Crystal record: Ag4FeCo3O8 (R-3m)

The starting structure is that of Li4Co3NiO8 (R-3m), with Ni replaced by Fe, and Li replaced by Ag.

Method
VASP relaxed the atoms and the lattice in PBE+U, with PBE PAW potentials (O, Fe_pv, Co, Ag), a 520 eV cutoff, Gaussian smearing of 0.05 eV, U = 5.3 eV on Fe d, U = 3.32 eV on Co d and 5×5×5 k-points along the computed cell's own vectors. r2SCAN was run once at that geometry, with no U, from the same starting spins. The spins are collinear and spin–orbit coupling is left out, so no moment has an orbital part. An atom's moment is the part within a sphere round it, so the atoms' moments needn't add up to the cell's. In a test, such moments on V to Ni lay typically 0.2 to 0.4 μB from measured ordered moments.

Computing times, on virtual CPUs of a shared server
Method | k-points | Work | Runs | Total CPU time
PBE+U (VASP) | 5×5×5 | 1 cell of 16 atoms, relaxed | 10 | 9.8 h
r2SCAN (VASP) | 5×5×5 | 1 cell of 16 atoms, fixed geometry | 1 | 35 min
A total includes any relaxation, mostly from another method's geometry, and further runs for band edges, spin states, other properties or references, whose cells and meshes can differ.

A machine-learned potential finds that the relaxed structure, once disturbed, distorts and gains about 138 meV per atom or more. The atoms moved far, or the cell changed much in shape, as it relaxed. So its bonds may not be those of the starting structure. The PBE+U formation energy is against the pure elements, each relaxed by the same method but with no U on Fe or Co. It includes the fitted corrections of Wang et al. (2021) that the Materials Project uses: −0.687 eV for each O, −2.256 eV for each Fe and −1.638 eV for each Co. In a test on known compounds, such values lay typically 0.05 eV per atom from measured enthalpies, and over 0.18 in one case of ten. It doesn't show whether the crystal is stable against other compounds.

Structure
The crystal is trigonal, R-3m (No. 166, hexagonal axes), with a = 5.817 Å, c = 17.988 Å. These and the sites are of the conventional cell, and the computed one has 16 atoms.

Element | Site | Position | Spin moment in PBE+U (μB) | Spin moment in r2SCAN (μB)
O | 18h | 0.1732, 0.3463, 0.0570 | 0.09 | 0.11
O | 6c | 0, 0, 0.2783 | 0.00 | 0.00
Fe | 3a | 0, 0, 0 | 4.27 | 4.09
Co | 9e | 0, 1/2, 0 | 0.01 | 0.01
Ag | 9d | 0, 1/2, 1/2 | 0.01 | 0.01
Ag | 3b | 0, 0, 1/2 | 0.03 | 0.03

Results
Property | Method and value
Net spin moment of the 16-atom cell | PBE+U gives 5.00 μB, r2SCAN gives 4.99 μB
Formation energy | PBE+U gives −0.944 eV/atom
Volume | PBE+U gives 10.98 Å³ per atom

In PBE+U the state given has parallel spins, and a gap at the computed k-points. Its spins started with sizes of 5 μB on Fe and 0.6 μB on Co. The crystal was relaxed from a start with parallel spins. No other order was tried, so the true one is left open. The same was done from high starting moments on Co, which ended 78 meV per atom higher, with up to 3.1 μB on Co. The relaxation kept the symmetry of the atoms and their starting spins. Any distortions of under 0.02 Å were then averaged out.